Magnetic moments of SrV2CrO7 (Pmmn)

The starting structure is that of SrV3O7 (Pmmn), with the V on one of its sites replaced by Cr.

Method
VASP relaxed the atoms and the lattice in PBE+U, with PBE PAW potentials (O, V_pv, Cr_pv, Sr_sv), a 520 eV cutoff, Gaussian smearing of 0.05 eV, U = 3.25 eV on V d, U = 3.7 eV on Cr d and 4×2×4 k-points along the computed cell's own vectors. r2SCAN was run once at that geometry, with no U, from the same starting spins. Its potential for Cr has the 3p shell in the core. The spins are collinear and spin–orbit coupling is left out, so no moment has an orbital part. An atom's moment is the part within a sphere round it, so the atoms' moments needn't add up to the cell's. In a test, such moments on V to Ni lay typically 0.2 to 0.4 μB from measured ordered moments. In a test, a search of spin orders like the one below ended with antiparallel spins for three in four known antiferromagnets, and with parallel ones for seven in eight ferromagnets.

Computing times, on virtual CPUs of a shared server
Method | k-points | Work | Runs | Total CPU time
PBE+U (VASP) | 4×2×4 | 1 cell of 22 atoms, relaxed | 5 | 2.3 h
r2SCAN (VASP) | 4×2×4 | 1 cell of 22 atoms, fixed geometry | 1 | 84 min
A total includes any relaxation, mostly from another method's geometry, and further runs for band edges, spin states, other properties or references, whose cells and meshes can differ.

The PBE+U formation energy is against the pure elements, each relaxed by the same method but with no U on V or Cr. It includes the fitted corrections of Wang et al. (2021) that the Materials Project uses: −0.687 eV for each O, −1.700 eV for each V and −1.999 eV for each Cr. In a test on known compounds, such values lay typically 0.05 eV per atom from measured enthalpies, and over 0.18 in one case of ten. It doesn't show whether the crystal is stable against other compounds.

Structure
The crystal is orthorhombic, Pmmn (No. 59, origin choice 1), with a = 5.363 Å, b = 10.676 Å, c = 5.523 Å. These and the sites are of the conventional cell, and the computed one has 22 atoms.

Element | Site | Position | Spin moment in PBE+U (μB) | Spin moment in r2SCAN (μB)
O | 2b | 0, 1/2, 0.3722 | −0.16 | −0.10
O | 4e | 0, 0.1968, 0.5873 | −0.10 | −0.10
O | 8g | 0.2635, 0.1303, 0.0420 | −0.02 | −0.01
V | 4e | 0, 0.2323, 0.8790 | 1.08 | 1.04
Cr | 2b | 0, 1/2, 0.0675 | 2.18 | 2.10
Sr | 2a | 0, 0, 0.3612 | 0.00 | 0.00

Results
Net spin moment of the 22-atom cell: PBE+U gives 8.00 μB, r2SCAN gives 8.00 μB
Formation energy: PBE+U gives −2.522 eV/atom
Volume: PBE+U gives 14.37 Å³ per atom

In PBE+U the state given has parallel spins, and a gap at the computed k-points. Its spins started with sizes of 3 μB on V and 4 μB on Cr. The crystal was first relaxed from a start with parallel spins, and two other patterns of signs were then tried at that geometry. The first state is the one given. The nearest other had antiparallel spins that cancel, and lay 8 meV per atom of Cr or V above it. So small a difference leaves the true order open. The relaxation kept the symmetry of the atoms and their starting spins. Any distortions of under 0.02 Å were then averaged out.